Relaxed structures: MgSiN2

One point defect at a time was put into MgSiN2: N vacancy (site 1 of 2); Mg interstitial. The perfect cell has 32 atoms. Its lattice was held, and the atoms relaxed.

A neutral Mg interstitial in MgSiN2 (Pna21), 32-atom cell, relaxed in PBE (VASP):
33
Lattice="-5.3088 0 -5.0272 5.3088 0 -5.0272 0 -6.4946 -5.0272" pbc="T T T"
N 0.233 -5.985 -13.206
N -3.367 -5.533 -10.634
N 1.998 -5.548 -10.402
N -0.719 -4.213 -10.428
Si -2.489 -4.043 -10.249
Mg 0.446 -2.455 -10.221
Si 0.277 -5.659 -10.063
N -2.95 -3.807 -8.593
N 0.186 -5.749 -8.276
Mg -1.002 -3.97 -8.24
Mg 2.308 -5.787 -8.132
N -2.102 -1.106 -8.08
N 2.763 -3.894 -8.044
N 0.469 -2.334 -8.024
Mg 4.751 -4.027 -7.79
Si -3.184 -2.401 -7.588
Si 2.253 -2.362 -7.631
Mg -3.166 -5.646 -7.546
Si -0.446 -0.91 -7.498
Mg 0.858 -4.196 -6.808
N -2.932 -2.657 -5.869
N 2.157 -2.559 -5.871
N -0.38 -0.617 -5.758
Si -2.057 -4.208 -5.747
N 4.933 -0.559 -5.726
Mg 3.024 -0.878 -5.173
Mg -2.317 -0.794 -5.147
N -0.441 -4.179 -5.021
Mg 0.369 -2.305 -4.852
Si 0.335 -5.739 -4.848
N -2.153 -0.917 -2.999
N 0.432 -2.084 -2.816
Si -0.484 -0.661 -2.442
